Relaxed structures: Ag3Cu3Sn2

Biaxial strain was applied to Ag3Cu3Sn2 in the (001) plane. Positive strain is tensile. Indices refer to the conventional cell of the ordered crystal (Amm2). On the hexagonal axes of the simpler crystal in which Cu and Ag aren't told apart, (001) is of the type {10-10}. The atoms and the rest of the lattice relaxed, so that the only stress is the imposed one.

Ag3Cu3Sn2 (Amm2), relaxed in PBEsol (GPAW):
{"group": "Amm2", "cell": {"a": 4.456, "b": 5.787, "c": 10.048}, "sites": [["Ag", "2a", 0, 0, 0.1649], ["Ag", "4e", 0.5, 0.2472, 0.0744], ["Cu", "2b", 0.5, 0, 0.8427], ["Cu", "4d", 0, 0.2268, 0.9149], ["Sn", "2a", 0, 0, 0.6767], ["Sn", "2b", 0.5, 0, 0.337]]}

Ag3Cu3Sn2 (Amm2), -1.6% biaxial strain in the (001) plane, relaxed in PBEsol (GPAW):
{"group": "Amm2", "cell": {"a": 4.385, "b": 5.698, "c": 10.268}, "sites": [["Ag", "2a", 0, 0, 0.1638], ["Ag", "4e", 0.5, 0.249, 0.0723], ["Cu", "2b", 0.5, 0, 0.8453], ["Cu", "4d", 0, 0.2294, 0.9146], ["Sn", "2a", 0, 0, 0.6809], ["Sn", "2b", 0.5, 0, 0.3362]]}

Ag3Cu3Sn2 (Amm2), -0.8% biaxial strain in the (001) plane, relaxed in PBEsol (GPAW):
{"group": "Amm2", "cell": {"a": 4.421, "b": 5.744, "c": 10.146}, "sites": [["Ag", "2a", 0, 0, 0.1644], ["Ag", "4e", 0.5, 0.248, 0.0735], ["Cu", "2b", 0.5, 0, 0.8439], ["Cu", "4d", 0, 0.228, 0.9147], ["Sn", "2a", 0, 0, 0.6786], ["Sn", "2b", 0.5, 0, 0.3367]]}

Ag3Cu3Sn2 (Amm2), +0.8% biaxial strain in the (001) plane, relaxed in PBEsol (GPAW):
{"group": "Amm2", "cell": {"a": 4.492, "b": 5.837, "c": 9.938}, "sites": [["Ag", "2a", 0, 0, 0.1658], ["Ag", "4e", 0.5, 0.2458, 0.0754], ["Cu", "2b", 0.5, 0, 0.8415], ["Cu", "4d", 0, 0.2249, 0.9149], ["Sn", "2a", 0, 0, 0.6743], ["Sn", "2b", 0.5, 0, 0.3377]]}

Ag3Cu3Sn2 (Amm2), +1.6% biaxial strain in the (001) plane, relaxed in PBEsol (GPAW):
{"group": "Amm2", "cell": {"a": 4.528, "b": 5.883, "c": 9.829}, "sites": [["Ag", "2a", 0, 0, 0.1665], ["Ag", "4e", 0.5, 0.2447, 0.0763], ["Cu", "2b", 0.5, 0, 0.8404], ["Cu", "4d", 0, 0.2234, 0.915], ["Sn", "2a", 0, 0, 0.6722], ["Sn", "2b", 0.5, 0, 0.3382]]}

Ag3Cu3Sn2 (Amm2), +1.6% biaxial strain in the (001) plane, other dimensions held, relaxed in PBEsol (GPAW):
{"group": "Amm2", "cell": {"a": 4.528, "b": 5.883, "c": 10.04}, "sites": [["Ag", "2a", 0, 0, 0.1654], ["Ag", "4e", 0.5, 0.2457, 0.0749], ["Cu", "2b", 0.5, 0, 0.8425], ["Cu", "4d", 0, 0.2225, 0.915], ["Sn", "2a", 0, 0, 0.6748], ["Sn", "2b", 0.5, 0, 0.3375]]}
